Relaxed structures from a DFT study of H on Sb's site in AlSb (F-43m)

They can include metastable forms and reference structures, such as a clean host or a free molecule. Learned potentials proposed many of the starting structures, and made any amorphous part.

A periodic cell (Al64HSb63, charge +2), relaxed in r2SCAN+rVV10:
128
Lattice="-12.3163 0 12.3163 0 12.3163 12.3163 -12.3163 12.3163 0" pbc="T T T"
Al -3.092 6.176 3.095
Al -6.137 9.217 3.096
Al -0.27 3.373 3.346
Al -8.939 12.037 3.361
Sb -4.619 4.61 4.61
Sb -7.695 7.685 4.617
Sb -10.824 10.748 4.641
Sb -13.872 13.801 4.632
Al -3.101 3.086 6.177
Al -6.156 6.146 6.163
Al -12.311 6.154 6.154
Al -0.017 6.175 6.173
Al -15.395 9.241 6.16
Al -9.22 9.204 6.185
Al -3.083 9.23 6.161
Al -12.306 12.322 6.21
Al -6.137 12.304 6.171
Al -9.247 15.389 6.212
Sb -7.7 4.608 7.696
Sb -10.783 7.68 7.714
Sb -4.618 7.688 7.692
Sb -13.865 10.775 7.707
Sb -7.699 10.783 7.697
Sb -16.951 13.85 7.709
Sb -10.775 13.852 7.733
Sb -13.852 16.924 7.698
Al -9.213 0.038 9.215
Al -12.285 3.116 9.207
Al -9.227 6.14 9.25
Al -3.087 6.147 9.233
Al -15.394 6.171 9.235
Al -18.47 9.248 9.242
Al -12.31 9.243 9.239
Al -6.156 9.23 9.226
Al -0.019 9.218 9.217
Al -15.397 12.325 9.242
Al -3.096 12.301 9.216
Al -6.167 15.395 9.245
Al -9.241 18.468 9.248
Al -6.178 3.079 9.253
Al -9.232 12.304 9.259
Al -12.327 15.394 9.257
Sb -10.762 4.596 10.804
Sb -13.861 7.713 10.772
Sb -7.697 7.701 10.769
Sb -16.933 10.785 10.779
Sb -10.78 10.773 10.786
Sb -4.626 10.777 10.772
Sb -20.053 13.878 10.813
Sb -13.861 13.851 10.787
Sb -7.704 13.861 10.782
Sb -16.938 16.925 10.775
Sb -10.776 16.925 10.781
Sb -13.857 20 10.773
Al -0.283 12.037 12.018
Al -6.175 6.142 12.301
Al -12.283 6.196 12.283
Al -9.232 9.236 12.311
Al -3.11 9.205 12.295
Al -15.39 9.253 12.318
Al -12.315 12.318 12.318
Al -6.179 12.304 12.309
Al -18.452 12.359 12.292
Al -15.396 15.396 12.315
Al -9.247 15.386 12.325
Al -3.135 15.388 12.324
Al -12.33 18.45 12.311
Al -6.167 18.467 12.323
Al -9.25 21.498 12.329
Al -21.653 15.314 12.412
H -22.616 14.375 13.371
Sb -13.876 4.655 13.787
Sb -16.931 7.697 13.84
Sb -19.979 10.753 13.795
Sb -20.045 16.913 13.836
Sb -10.778 7.716 13.858
Sb -13.855 10.786 13.857
Sb -7.708 10.774 13.857
Sb -10.782 13.848 13.861
Sb -4.653 13.85 13.854
Sb -16.924 13.86 13.863
Sb -13.861 16.925 13.86
Sb -7.7 16.923 13.855
Sb -16.953 19.996 13.857
Sb -10.778 19.969 13.858
Sb -13.883 23.063 13.901
Al -9.204 6.195 15.363
Al -6.163 9.24 15.387
Al -12.314 9.255 15.395
Al -15.385 12.324 15.397
Al -9.24 12.316 15.394
Al -3.133 12.318 15.386
Al -18.448 15.436 15.361
Al -12.315 15.392 15.392
Al -6.177 15.391 15.406
Al -9.231 18.448 15.408
Al -15.394 18.472 15.388
Al -12.309 21.495 15.385
Sb -13.849 7.708 16.929
Sb -16.924 10.781 16.93
Sb -10.777 10.785 16.937
Sb -7.706 13.847 16.939
Sb -13.856 13.865 16.934
Sb -10.781 16.923 16.939
Sb -16.934 16.95 16.94
Sb -20.01 20.028 16.942
Sb -13.865 20.007 16.942
Sb -16.945 23.084 16.942
Sb -19.979 13.924 16.955
Sb -23.027 16.972 16.953
Al -9.238 9.252 18.472
Al -12.32 12.322 18.463
Al -6.165 12.318 18.476
Al -15.39 15.405 18.466
Al -9.236 15.392 18.473
Al -18.472 18.488 18.475
Sb -13.854 10.78 20.003
Sb -16.934 13.876 20.012
Sb -10.783 13.856 20.003
Sb -20.006 16.947 20.019
Sb -13.863 16.948 20.01
Sb -23.078 20.013 20.012
Sb -16.936 20.025 20.018
Sb -20.012 23.094 20.02
Sb -13.879 13.922 23.057
Sb -16.941 16.948 23.084
Sb -20.004 20.011 23.087
Sb -23.034 23.068 23.06

A periodic cell (Al64HSb63), relaxed in r2SCAN+rVV10:
128
Lattice="-12.3163 0 12.3163 0 12.3163 12.3163 -12.3163 12.3163 0" pbc="T T T"
Al -12.322 9.28 3.078
Al -15.369 12.308 3.083
Sb -4.591 4.6 4.592
Sb -7.711 7.725 4.597
Sb -10.799 10.859 4.599
Sb -13.758 13.821 4.58
Al -6.142 6.17 6.106
Al -9.251 9.283 6.12
Al -6.195 12.311 6.142
Al -15.333 15.378 6.1
Al -12.306 18.435 6.138
Al -15.394 9.24 6.185
Al -12.352 12.276 6.227
Sb -7.689 4.624 7.653
Sb -10.789 7.724 7.678
Sb -4.625 7.69 7.68
Sb -7.715 10.777 7.703
Sb -16.896 13.844 7.663
Sb -10.773 13.856 7.712
Sb -13.847 16.915 7.691
Sb -13.88 10.747 7.779
Al -6.132 3.088 9.179
Al -3.08 6.147 9.213
Al -9.233 6.165 9.19
Al -6.173 9.222 9.223
Al -3.134 12.287 9.165
Al -12.308 15.393 9.25
Al -15.399 6.152 9.263
Al -18.481 9.243 9.264
Al -12.32 9.204 9.292
Al -15.421 12.316 9.284
Al -9.241 12.322 9.254
Al -6.127 15.4 9.294
Al -9.239 18.52 9.292
Sb -10.837 4.623 10.73
Sb -19.988 13.802 10.722
Sb -13.855 7.652 10.836
Sb -7.713 7.681 10.77
Sb -16.97 10.782 10.832
Sb -10.774 10.772 10.795
Sb -4.638 10.764 10.758
Sb -13.855 13.859 10.794
Sb -7.694 13.853 10.796
Sb -16.936 16.922 10.763
Sb -10.78 16.945 10.793
Sb -13.865 20.004 10.756
Al -8.993 3.314 12.058
Al -18.469 6.186 12.337
Al -6.156 6.151 12.298
Al -15.413 9.217 12.341
Al -9.234 9.229 12.326
Al -3.086 9.232 12.291
Al -12.318 12.312 12.333
Al -6.148 12.312 12.322
Al -15.394 15.401 12.326
Al -9.235 15.403 12.326
Al -12.317 18.495 12.32
Al -15.324 3.073 12.351
Al -12.336 6.091 12.394
Al -21.57 9.338 12.361
Al -18.529 12.3 12.393
H -23.838 13.417 13.113
Sb -16.94 20.009 13.846
Sb -13.865 23.096 13.82
Sb -16.933 7.692 13.91
Sb -10.767 7.678 13.86
Sb -13.861 10.767 13.864
Sb -7.685 10.765 13.86
Sb -4.594 13.845 13.854
Sb -16.942 13.865 13.862
Sb -10.775 13.859 13.864
Sb -20.005 16.94 13.918
Sb -7.696 16.947 13.861
Sb -13.86 16.954 13.858
Sb -10.785 20.05 13.855
Sb -13.591 4.335 13.96
Sb -20.271 11.038 13.975
Al -15.282 6.032 15.344
Al -12.315 9.22 15.391
Al -18.582 9.344 15.354
Al -15.404 12.315 15.395
Al -9.234 12.307 15.39
Al -22.003 12.855 15.428
Al -24.059 14.877 15.38
Al -18.461 15.372 15.447
Al -12.324 15.403 15.39
Al -6.147 15.387 15.376
Al -21.581 18.473 15.449
Al -15.395 18.49 15.402
Al -9.248 18.494 15.381
Al -18.466 21.546 15.405
Sb -13.847 7.654 16.91
Sb -16.963 10.78 16.917
Sb -10.774 10.763 16.924
Sb -7.688 13.849 16.919
Sb -13.866 13.863 16.927
Sb -10.784 16.949 16.922
Sb -16.936 16.958 16.948
Sb -20 20.006 16.95
Sb -13.858 20.043 16.933
Sb -16.918 23.087 16.938
Sb -20.054 13.891 16.971
Sb -23.067 16.865 16.953
Al -15.413 9.206 18.423
Al -12.329 12.303 18.448
Al -9.238 15.396 18.44
Al -6.152 12.31 18.465
Al -15.405 15.398 18.473
Al -18.471 18.479 18.514
Al -12.325 18.488 18.462
Al -21.555 21.544 18.474
Al -21.501 15.45 18.569
Sb -13.879 10.752 19.966
Sb -16.979 13.867 19.987
Sb -10.781 13.852 19.974
Sb -13.867 16.953 20.003
Sb -23.093 19.996 20.002
Sb -16.931 20.022 20.044
Sb -20.005 23.084 20.006
Sb -19.979 16.979 20.115
Al -12.335 9.227 21.52
Al -9.276 12.289 21.514
Al -12.356 15.354 21.504
Sb -13.939 13.837 23.002
Sb -23.135 23.096 23.067
Sb -16.903 16.94 23.159
Sb -20.029 20.073 23.158
Al -12.389 12.351 24.55

A periodic cell (Al64HSb63, charge -2), relaxed in r2SCAN+rVV10:
128
Lattice="-12.3163 0 12.3163 0 12.3163 12.3163 -12.3163 12.3163 0" pbc="T T T"
Al -3.016 0.02 3.025
Al -12.285 9.337 3.043
Al -6.166 3.082 3.083
Al -9.248 6.168 3.085
Al -3.105 6.164 3.09
Al -6.16 9.216 3.1
Sb -10.678 10.91 4.491
Sb -4.642 4.621 4.644
Sb -7.704 7.683 4.649
Sb -13.799 13.906 4.558
Al -12.316 6.203 6.148
Al -15.378 9.262 6.138
Al -9.261 9.285 6.124
Al -12.266 12.338 6.094
Al -9.258 3.067 6.199
Al -6.204 6.121 6.222
Al -3.092 9.23 6.173
Al -18.455 12.328 6.156
Al -6.162 12.32 6.173
Al -15.409 15.383 6.17
Al -12.327 18.478 6.183
Sb -10.756 7.7 7.712
Sb -4.638 7.685 7.717
Sb -13.829 10.821 7.655
Sb -7.702 10.768 7.713
Sb -10.771 13.874 7.694
Sb -13.883 16.936 7.72
Sb -7.751 4.593 7.784
Sb -17.003 13.891 7.764
Al -15.377 6.175 9.22
Al -18.457 9.249 9.222
Al -12.318 9.257 9.213
Al -15.395 12.328 9.217
Al -9.242 12.323 9.241
Al -3.097 12.322 9.237
Al -12.32 15.399 9.245
Al -12.337 21.528 9.239
Al -12.293 3.164 9.274
Al -6.197 9.198 9.274
Al -21.513 12.301 9.273
Al -15.462 18.436 9.282
Al -9.361 6.055 9.366
Al -18.656 15.314 9.418
Sb -7.732 7.638 10.809
Sb -13.841 7.712 10.766
Sb -16.915 10.78 10.767
Sb -10.779 10.779 10.786
Sb -4.636 10.77 10.776
Sb -13.869 13.865 10.786
Sb -7.694 13.872 10.772
Sb -17.022 16.908 10.831
Sb -10.776 16.952 10.775
Sb -13.89 19.998 10.782
Sb -10.693 4.382 10.995
Sb -20.281 13.851 11.044
Al -12.095 0.238 12.238
Al -12.263 6.12 12.23
Al -18.468 6.17 12.305
Al -15.385 9.238 12.308
Al -9.251 9.214 12.33
Al -21.547 9.263 12.309
Al -3.05 9.285 12.336
Al -18.509 12.302 12.278
Al -12.325 12.319 12.323
Al -6.163 12.322 12.319
Al -15.435 15.383 12.338
Al -9.239 15.406 12.317
Al -12.324 18.484 12.326
Al -18.609 18.369 12.437
Al -22.464 13.993 13.225
Sb -13.892 4.688 13.815
Sb -4.616 13.873 13.848
Sb -20.237 16.694 13.768
Sb -16.953 20.015 13.829
Sb -13.731 23.226 13.75
Sb -16.934 7.707 13.858
Sb -10.784 7.665 13.865
Sb -19.977 10.746 13.873
Sb -13.863 10.778 13.871
Sb -7.707 10.779 13.858
Sb -16.982 13.848 13.868
Sb -10.784 13.868 13.863
Sb -13.872 16.939 13.857
Sb -7.697 16.952 13.855
Sb -10.774 20.034 13.852
H -23.518 15.014 14.268
Al -21.48 12.554 15.174
Al -21.465 18.434 15.341
Al -12.3 3.267 15.377
Al -12.313 9.22 15.392
Al -15.419 12.327 15.396
Al -9.244 12.319 15.404
Al -12.329 15.408 15.408
Al -18.514 15.481 15.369
Al -15.39 18.521 15.391
Al -18.451 21.571 15.395
Sb -13.867 7.694 16.947
Sb -16.941 10.771 16.949
Sb -10.792 10.777 16.941
Sb -13.86 13.848 16.944
Sb -19.961 13.871 16.943
Sb -7.707 13.865 16.947
Sb -16.913 16.956 16.92
Sb -20.003 20.027 16.918
Sb -13.819 20.078 16.894
Sb -16.894 23.138 16.905
Sb -10.778 16.938 16.951
Sb -23.053 17.003 16.969
Al -9.228 9.238 18.463
Al -12.313 12.325 18.502
Al -21.53 15.392 18.459
Al -15.391 15.415 18.468
Al -18.457 18.492 18.455
Sb -13.869 10.77 20.023
Sb -16.931 13.866 20.005
Sb -20.003 16.951 20
Sb -13.844 16.957 19.99
Sb -23.094 20.022 20.011
Sb -16.918 20.03 19.997
Sb -20.002 23.096 19.995
Sb -10.787 13.847 20.063
Al -18.465 15.412 21.543
Al -21.542 18.486 21.546
Sb -13.866 13.871 23.038
Sb -16.923 16.951 23.082
Sb -20.006 20.031 23.085
Sb -23.111 23.061 23.054
Al -15.381 15.392 24.608

A periodic cell (Al64HSb63, charge -3, atomic moments summing to 0.3 μB), relaxed in r2SCAN+rVV10:
128
Lattice="-12.3163 0 12.3163 0 12.3163 12.3163 -12.3163 12.3163 0" pbc="T T T"
H -0.072 1.511 1.486
Al -9.495 12.45 3.041
Al -6.117 3.077 3.082
Al -9.239 6.169 3.085
Al -12.324 9.264 3.107
Al -15.325 12.377 3.186
Sb -13.689 14 4.47
Sb -4.565 4.611 4.613
Sb -7.695 7.706 4.634
Sb -10.812 10.784 4.678
Al -6.126 6.143 6.136
Al -12.436 12.365 6.118
Al -15.342 15.28 6.093
Al -9.234 3.081 6.173
Al -12.326 6.17 6.176
Al -15.418 9.245 6.177
Al -9.246 9.258 6.163
Al -18.483 12.308 6.183
Sb -10.781 13.846 7.649
Sb -13.844 16.908 7.627
Sb -7.692 4.639 7.702
Sb -10.78 7.721 7.706
Sb -4.599 7.699 7.692
Sb -13.881 10.784 7.722
Sb -7.678 10.787 7.699
Sb -16.968 13.877 7.718
Al -9.242 6.181 9.24
Al -12.342 9.245 9.25
Al -6.128 9.256 9.242
Al -9.243 12.339 9.215
Al -12.314 15.383 9.194
Al -15.349 18.459 9.2
Al -12.312 3.101 9.275
Al -15.41 6.165 9.258
Al -21.566 12.322 9.294
Al -15.444 12.312 9.25
Al -18.526 15.386 9.284
Sb -10.797 4.692 10.775
Sb -13.876 7.714 10.793
Sb -7.676 7.715 10.775
Sb -16.997 10.801 10.811
Sb -10.766 10.783 10.769
Sb -4.58 10.795 10.787
Sb -13.862 13.855 10.762
Sb -7.684 13.852 10.778
Sb -16.921 16.946 10.755
Sb -10.786 16.924 10.766
Sb -13.84 20.022 10.766
Sb -20.12 13.928 10.864
Al -18.476 6.165 12.313
Al -15.438 9.242 12.32
Al -9.241 9.232 12.327
Al -21.566 9.276 12.321
Al -18.565 12.341 12.345
Al -12.323 12.313 12.309
Al -6.118 12.342 12.337
Al -15.406 15.389 12.31
Al -9.227 15.402 12.312
Al -18.444 18.489 12.32
Al -12.309 18.479 12.318
Al -15.317 21.611 12.34
Al -15.313 3.166 12.382
Al -12.419 6.12 12.37
Al -9.476 3.076 12.452
Al -24.46 12.555 12.571
Sb -10.769 7.664 13.843
Sb -7.682 10.784 13.85
Sb -20.015 16.946 13.802
Sb -16.897 20.052 13.846
Sb -16.956 7.7 13.878
Sb -13.857 10.764 13.854
Sb -20.12 10.851 13.922
Sb -16.954 13.857 13.856
Sb -10.771 13.854 13.855
Sb -4.56 13.861 13.869
Sb -13.866 16.936 13.856
Sb -7.691 16.934 13.871
Sb -10.785 20.029 13.868
Sb -13.803 23.174 13.886
Sb -13.674 4.462 13.997
Al -23.191 14.373 14.35
Al -15.326 6.082 15.288
Al -12.307 9.201 15.383
Al -18.518 9.274 15.378
Al -15.403 12.312 15.386
Al -9.226 12.313 15.404
Al -18.53 15.391 15.386
Al -12.32 15.396 15.399
Al -21.576 18.395 15.422
Al -15.409 18.477 15.406
Al -18.472 21.551 15.407
Sb -23.161 16.633 16.635
Sb -13.839 7.635 16.906
Sb -16.922 10.758 16.937
Sb -10.778 10.764 16.93
Sb -20.029 13.803 16.92
Sb -13.861 13.85 16.941
Sb -7.687 13.864 16.941
Sb -16.961 16.925 16.927
Sb -10.782 16.941 16.948
Sb -20.031 19.999 16.917
Sb -13.871 20.018 16.948
Sb -16.942 23.104 16.938
Al -24.544 18.29 18.286
Al -21.577 15.419 18.387
Al -15.351 9.207 18.452
Al -18.452 12.331 18.467
Al -12.303 12.316 18.483
Al -15.402 15.407 18.477
Al -18.496 18.472 18.478
Al -21.559 21.528 18.481
Sb -23.127 19.933 19.939
Sb -13.838 10.765 20.02
Sb -16.902 13.847 20.039
Sb -10.778 13.865 20.036
Sb -20.032 16.91 19.999
Sb -13.863 16.938 20.028
Sb -16.955 20.008 20.024
Sb -20.048 23.097 20.034
Al -18.467 15.404 21.55
Al -21.561 18.47 21.532
Al -24.579 21.544 21.545
Al -15.318 12.345 21.6
Al -18.497 21.553 21.565
Sb -16.932 16.923 23.111
Sb -20.043 20.014 23.102
Sb -13.793 13.871 23.173
Sb -23.143 23.149 23.158

A periodic cell (Al64HSb63, charge -1, atomic moments summing to 0.4 μB), relaxed in r2SCAN+rVV10:
128
Lattice="-12.3163 0 12.3163 0 12.3163 12.3163 -12.3163 12.3163 0" pbc="T T T"
Al -12.29 9.316 3.03
Al -15.308 12.35 3.044
Al -6.151 3.077 3.072
Al -3.073 6.136 3.095
Al -9.236 6.156 3.085
Al -6.128 9.185 3.109
Sb -13.709 13.949 4.465
Sb -4.621 4.604 4.638
Sb -10.716 10.839 4.564
Sb -7.69 7.666 4.653
Al -6.135 0.01 6.143
Al -12.312 6.196 6.136
Al -15.383 9.264 6.132
Al -12.292 12.368 6.089
Al -15.352 15.366 6.122
Al -6.173 6.112 6.213
Al -9.234 9.24 6.162
Al -3.069 9.218 6.178
Al -6.116 12.288 6.22
Al -12.317 18.44 6.156
Sb -13.832 10.822 7.645
Sb -10.759 7.669 7.731
Sb -4.622 7.678 7.718
Sb -7.686 10.75 7.734
Sb -16.969 13.884 7.725
Sb -10.762 13.859 7.696
Sb -13.87 16.922 7.712
Sb -7.726 4.579 7.762
Al -12.333 3.139 9.231
Al -15.396 6.181 9.213
Al -18.469 9.254 9.218
Al -12.315 9.263 9.204
Al -15.396 12.324 9.211
Al -9.234 12.314 9.247
Al -12.314 15.387 9.243
Al -9.3 6.05 9.348
Al -6.167 9.188 9.285
Al -21.522 12.315 9.263
Al -3.062 12.302 9.264
Al -15.433 18.438 9.274
Al -12.315 21.551 9.267
Al -18.612 15.314 9.381
Sb -13.863 7.735 10.744
Sb -7.723 7.638 10.816
Sb -16.942 10.8 10.764
Sb -10.774 10.769 10.785
Sb -4.615 10.761 10.794
Sb -13.865 13.851 10.782
Sb -7.688 13.866 10.775
Sb -16.996 16.896 10.815
Sb -10.771 16.942 10.773
Sb -13.87 19.999 10.79
Sb -10.781 4.447 10.942
Sb -20.275 13.883 11.017
Al -12.031 0.371 12.316
Al -15.393 3.103 12.292
Al -18.475 6.172 12.305
Al -12.329 6.16 12.255
Al -15.407 9.249 12.302
Al -9.249 9.214 12.334
Al -21.555 9.255 12.309
Al -18.52 12.331 12.289
Al -12.325 12.308 12.32
Al -6.148 12.326 12.32
Al -15.417 15.377 12.334
Al -9.237 15.399 12.318
Al -12.313 18.472 12.327
Al -15.337 21.602 12.347
Al -18.609 18.334 12.397
Al -22.429 14.747 12.926
Sb -13.858 4.646 13.825
Sb -7.698 10.779 13.846
Sb -4.597 13.868 13.847
Sb -20.275 16.683 13.821
Sb -16.959 19.99 13.825
Sb -13.691 23.264 13.76
Sb -16.911 7.678 13.855
Sb -10.791 7.668 13.859
Sb -19.944 10.712 13.858
Sb -13.869 10.77 13.863
Sb -16.967 13.844 13.866
Sb -10.786 13.859 13.856
Sb -13.864 16.93 13.859
Sb -7.691 16.944 13.851
Sb -10.765 20.022 13.854
H -21.949 13.453 14.317
Al -12.068 3.084 15.059
Al -12.318 9.222 15.39
Al -6.133 9.25 15.382
Al -21.362 12.345 15.385
Al -15.413 12.314 15.397
Al -9.238 12.316 15.394
Al -18.52 15.421 15.38
Al -12.324 15.396 15.406
Al -21.524 18.441 15.382
Al -15.39 18.503 15.388
Sb -13.851 7.681 16.945
Sb -10.789 10.777 16.93
Sb -13.864 13.845 16.939
Sb -7.701 13.865 16.932
Sb -23.094 16.915 16.898
Sb -16.94 16.949 16.905
Sb -10.774 16.932 16.945
Sb -20.006 20.026 16.91
Sb -13.828 20.07 16.891
Sb -16.891 23.134 16.892
Sb -16.924 10.756 16.955
Sb -19.932 13.857 17.017
Al -9.236 9.238 18.461
Al -12.314 12.32 18.488
Al -21.551 15.403 18.463
Al -15.405 15.407 18.457
Al -9.25 15.379 18.498
Al -18.47 18.49 18.453
Sb -13.848 10.766 20.028
Sb -16.901 13.859 20.041
Sb -10.789 13.85 20.044
Sb -20.012 16.951 19.999
Sb -13.864 16.968 19.972
Sb -23.1 20.016 20.004
Sb -16.93 20.036 19.987
Sb -20.007 23.105 19.991
Al -18.473 15.409 21.542
Al -21.548 18.486 21.545
Sb -13.852 13.886 23.072
Sb -16.938 16.957 23.073
Sb -20.012 20.034 23.082
Sb -23.1 23.129 23.11

A periodic cell (Al64HSb63, charge +1, atomic moments summing to 0.3 μB), relaxed in r2SCAN+rVV10:
128
Lattice="-12.3163 0 12.3163 0 12.3163 12.3163 -12.3163 12.3163 0" pbc="T T T"
Al -9.233 9.239 0.005
Al -3.099 6.162 3.085
Al -12.311 9.241 3.083
Al -6.166 9.232 3.089
Al -0.21 3.254 3.244
Sb -4.618 4.602 4.617
Sb -7.694 7.678 4.622
Sb -10.761 10.77 4.614
Sb -13.865 13.793 4.632
Al -6.152 6.147 6.163
Al -9.226 9.229 6.153
Al -3.075 9.223 6.164
Al -12.284 12.284 6.178
Al -6.165 12.296 6.153
Al -15.395 15.399 6.169
Al -9.217 15.355 6.17
Al -12.321 18.475 6.171
Sb -7.699 4.601 7.695
Sb -10.784 7.693 7.684
Sb -4.614 7.683 7.703
Sb -13.866 10.766 7.691
Sb -7.694 10.759 7.704
Sb -16.936 13.842 7.696
Sb -10.776 13.849 7.711
Sb -13.85 16.927 7.708
Al -9.231 6.16 9.216
Al -12.321 9.232 9.228
Al -6.152 9.224 9.242
Al -15.396 12.306 9.239
Al -9.233 12.302 9.239
Al -3.093 12.297 9.221
Al -18.467 15.398 9.237
Al -6.169 15.385 9.227
Al -15.388 18.477 9.248
Al -9.245 18.465 9.238
Al -12.314 15.388 9.251
Al -12.31 21.575 9.267
Sb -10.842 4.628 10.742
Sb -13.872 7.699 10.762
Sb -7.702 7.681 10.778
Sb -16.945 10.767 10.769
Sb -10.784 10.767 10.769
Sb -4.612 10.764 10.782
Sb -20.003 13.792 10.767
Sb -13.859 13.842 10.777
Sb -7.702 13.847 10.773
Sb -16.929 16.926 10.784
Sb -10.779 16.93 10.785
Sb -13.845 20.017 10.787
Al -9.088 3.24 12.11
Al -12.319 6.198 12.314
Al -15.406 9.232 12.313
Al -9.236 9.24 12.304
Al -18.459 12.285 12.349
Al -12.319 12.305 12.315
Al -6.162 12.307 12.307
Al -15.386 15.387 12.319
Al -9.241 15.384 12.315
Al -3.121 15.374 12.279
Al -18.466 18.473 12.312
Al -12.308 18.476 12.326
Al -6.174 18.472 12.311
Al -15.363 21.576 12.323
Al -12.268 0.138 12.351
Sb -13.89 4.627 13.792
Sb -16.95 7.694 13.85
Sb -13.865 10.768 13.849
Sb -7.701 10.772 13.848
Sb -4.634 13.853 13.85
Sb -13.796 23.144 13.848
Sb -10.78 7.715 13.853
Sb -20.025 10.773 13.872
Sb -16.924 13.848 13.858
Sb -10.782 13.845 13.851
Sb -20.02 16.918 13.893
Sb -13.85 16.929 13.852
Sb -7.705 16.928 13.851
Sb -16.923 20.02 13.853
Sb -10.771 20.017 13.862
H -22.55 13.279 14.413
Al -9.244 6.188 15.387
Al -12.329 9.241 15.397
Al -6.16 9.236 15.384
Al -21.602 12.342 15.352
Al -15.396 12.302 15.4
Al -9.243 12.308 15.387
Al -3.095 12.298 15.364
Al -18.467 15.356 15.415
Al -12.319 15.384 15.391
Al -6.169 15.392 15.39
Al -15.395 18.465 15.387
Al -9.239 18.467 15.394
Sb -13.854 7.682 16.931
Sb -16.93 10.759 16.939
Sb -10.782 10.772 16.928
Sb -20.028 13.822 16.923
Sb -13.861 13.848 16.93
Sb -7.704 13.848 16.925
Sb -23.052 16.923 16.936
Sb -16.943 16.932 16.924
Sb -10.781 16.927 16.927
Sb -20.008 20.015 16.935
Sb -13.861 20.013 16.92
Sb -16.938 23.089 16.924
Al -9.245 9.234 18.468
Al -12.324 12.308 18.466
Al -6.162 12.315 18.462
Al -15.407 15.386 18.462
Al -9.241 15.39 18.461
Al -18.478 18.464 18.471
Al -12.322 18.472 18.457
Al -15.401 21.546 18.462
Sb -13.848 10.765 20.015
Sb -16.946 13.848 20.003
Sb -10.78 13.852 19.997
Sb -20.023 16.931 20.008
Sb -13.872 16.941 19.991
Sb -23.093 20.022 20.025
Sb -16.944 20.014 20.003
Sb -20.015 23.088 20
Al -9.261 12.294 21.529
Al -12.353 15.375 21.508
Al -15.408 18.47 21.54
Al -18.485 21.546 21.547
Sb -13.875 13.859 23.071
Sb -16.956 16.94 23.077
Sb -20.026 20.013 23.087
Sb -23.094 23.139 23.143

A periodic cell (Al27HSb26, charge +2), relaxed in r2SCAN+rVV10:
54
Lattice="9.2372 0 -9.2372 0 9.2372 -9.2372 9.2372 9.2372 0" pbc="T T T"
Al 15.386 15.387 -18.43
H 10.776 10.776 -18.062
Sb 13.689 13.692 -17.019
Sb 17.072 17.074 -16.995
Sb 16.875 13.891 -13.953
Sb 13.879 16.889 -13.97
Sb 10.721 7.639 -13.789
Sb 7.645 10.726 -13.789
Sb 13.915 10.827 -13.755
Sb 10.827 13.9 -13.765
Al 15.381 15.402 -12.358
Al 12.333 6.11 -12.246
Al 9.25 9.249 -12.247
Al 15.449 9.215 -12.228
Al 12.299 12.293 -12.228
Sb 10.68 4.582 -10.798
Sb 7.665 7.69 -10.791
Sb 4.571 10.692 -10.81
Sb 16.968 10.86 -10.77
Sb 13.863 13.883 -10.777
Sb 10.844 16.975 -10.785
Sb 13.855 7.688 -10.735
Sb 10.769 10.769 -10.714
Sb 7.687 13.859 -10.733
Al 9.223 6.184 -9.249
Al 6.168 9.248 -9.242
Al 12.31 9.216 -9.206
Al 9.215 12.307 -9.208
Al 15.349 12.303 -9.235
Al 12.283 15.364 -9.233
Sb 7.655 4.639 -7.734
Sb 4.614 7.681 -7.734
Sb 10.753 7.686 -7.695
Sb 7.681 10.76 -7.689
Sb 13.836 10.78 -7.692
Sb 10.769 13.842 -7.691
Al 12.299 6.111 -6.222
Al 9.229 9.23 -6.16
Al 15.415 9.241 -6.221
Al 6.111 12.309 -6.218
Al 12.299 12.305 -6.152
Al 9.228 15.411 -6.218
Al 6.144 6.162 -6.111
Al 8.907 3.413 -5.793
Al 3.419 8.905 -5.76
Sb 4.595 4.607 -4.607
Sb 7.698 7.706 -4.597
Sb 10.758 10.772 -4.633
Al 12.343 9.184 -3.203
Al 9.177 12.352 -3.191
Al 6.11 3.109 -3.016
Al 9.209 6.202 -3.007
Al 0.212 0.222 -0.088
Al 2.837 2.848 -0.125
